Relaxed structures: GaAlN2

In GaAlN2, every Ga atom was replaced by B, Sc or In. Each began in the structure of GaAlN2, and the atoms and the lattice relaxed within its symmetry.

InAlN2 (P-4m2), held on the lattice of GaAlN2, relaxed in PBEsol (VASP):
{"group": "P-4m2", "cell": {"a": 3.142, "c": 4.423}, "sites": [["Al", "1c", 0.5, 0.5, 0.5], ["In", "1a", 0, 0, 0], ["N", "2g", 0, 0.5, 0.2932]]}
